Crystal record: Cs2CuAlI6 (Fm-3m)

Cs2CuAlI6 was modelled from Cs2CuAlBr6 (Fm-3m; itself made from Cs2AgInBr6 by substitution) by replacing Br by I.

Method
Our DFT code relaxed the cell in PBE, with our DFT code's soft PAW datasets, plane waves to 420 eV, Gaussian smearing of 0.1 eV. A copy was also relaxed with PBE+D4+U (VASP; U = 5.2 eV on Cu d) and the machine-learned potential PET-OMAD-S.

Computing times, on virtual CPUs of a shared Intel Xeon (Granite Rapids) server
Method | k-points | One run
PBE (our DFT code) | 6×6×6 | 79 s on 1 CPU
PBE+D4+U (VASP) | 6×6×6 | not given
r2SCAN (our DFT code) | 6×6×6 | 46 s on 1 CPU
PET-OMAD-S | n/a | 1.4 s on 1 CPU
One run is the wall time to compute the 10-atom cell from scratch, at fixed geometry with those k-points, plus any analysis of its bands, orbitals and charges, which differs between methods.

A machine-learned potential finds that this structure, once disturbed, distorts and gains at least 102 meV per atom. The density of states is a broadened average over interpolated bands, and can be 20% or more from the value at the Fermi level itself. The orbitals' densities at the program's own Fermi level add up to more than the PBE density of states. Two such values in three are over 10% too low, and some by half. The formation energy's elemental references include the I2 molecule.

Structure
The crystal is cubic (Fm-3m). Its primitive cell in POSCAR format:
Cs2CuAlI6
1.0
0 5.7603 5.7603
5.7603 0 5.7603
5.7603 5.7603 0
Al Cu I Cs
1 1 6 2
Direct
0 0 0
0.5 0.5 0.5
0.7533 0.2467 0.2467
0.2467 0.2467 0.7533
0.2467 0.7533 0.7533
0.2467 0.7533 0.2467
0.7533 0.2467 0.7533
0.7533 0.7533 0.2467
0.75 0.75 0.75
0.25 0.25 0.25

Properties
Property | Method and value
Formation energy (eV/atom) | PBE gives −0.949, PET-OMAD-S gives −0.986
Volume per atom (Å³) | PBE gives 38.23, PBE+D4+U gives 36.54, PET-OMAD-S gives 35.17
Density of states at E_F (states/eV per atom) | PBE gives 0.13, PBE+D4+U gives 0.05
Highest phonon at Γ (cm⁻¹) | PBE gives 189, PET-OMAD-S gives 207

It has no band gap in PBE, and the states at the Fermi level are mainly I p and Cu d.

Stability
At 0 K, PBE finds it unstable, with imaginary vibration at the zone centre (down to 54i cm⁻¹).